Tetragonal Ti2Nb2Co5Ni from first principles

The starting structure is that of Ti4Co5Ni (P4/mmm), with half of the Ti replaced by Nb in one ordered arrangement.

PBE: plane-wave DFT (VASP), gave the structure
SevenNet-0: machine-learned potential, relaxed for itself

Computing times, on virtual CPUs of a shared server
Method | k-points | One run
PBE (VASP) | 10×10×2 | 3.8 min on 6 CPUs
SevenNet-0 | n/a | under 1 s on 1 CPU
One run is the wall time to compute the 10-atom cell from scratch, at fixed geometry with those k-points, plus any analysis of its bands, orbitals and charges, which differs between methods.

A machine-learned potential finds that this structure, once disturbed, distorts and gains at least 16 meV per atom. The density of states is a broadened average over interpolated bands, and can be 20% or more from the value at the Fermi level itself. The spins were started parallel, and another order may lie lower.

data_Ti2Nb2Co5Ni
_symmetry_space_group_name_H-M 'P4/mmm'
_symmetry_Int_Tables_number 123
_cell_length_a 3.049
_cell_length_b 3.049
_cell_length_c 14.243
_cell_angle_alpha 90
_cell_angle_beta 90
_cell_angle_gamma 90
loop_
_atom_site_label
_atom_site_fract_x
_atom_site_fract_y
_atom_site_fract_z
Ti1 0.5 0.5 0.3969
Co1 0 0 0.0878
Co2 0 0 0.2953
Co3 0 0 0.5
Ni1 0.5 0.5 0
Nb1 0.5 0.5 0.1827

At 0 K, SevenNet-0 finds almost no stiffness against one strain.

Property | Method and value
Formation energy (eV/atom) | PBE gives −0.176, SevenNet-0 gives −0.228
Spin moment per atom (μB) | PBE gives 0.42
Volume per atom (Å³) | PBE gives 13.24, SevenNet-0 gives 13.26
Density of states at E_F (states/eV per atom) | PBE gives 1.08

It has no band gap in PBE. Local-orbital LDA in the program SIESTA disagrees on the spin moment per atom, giving 0.25 μB.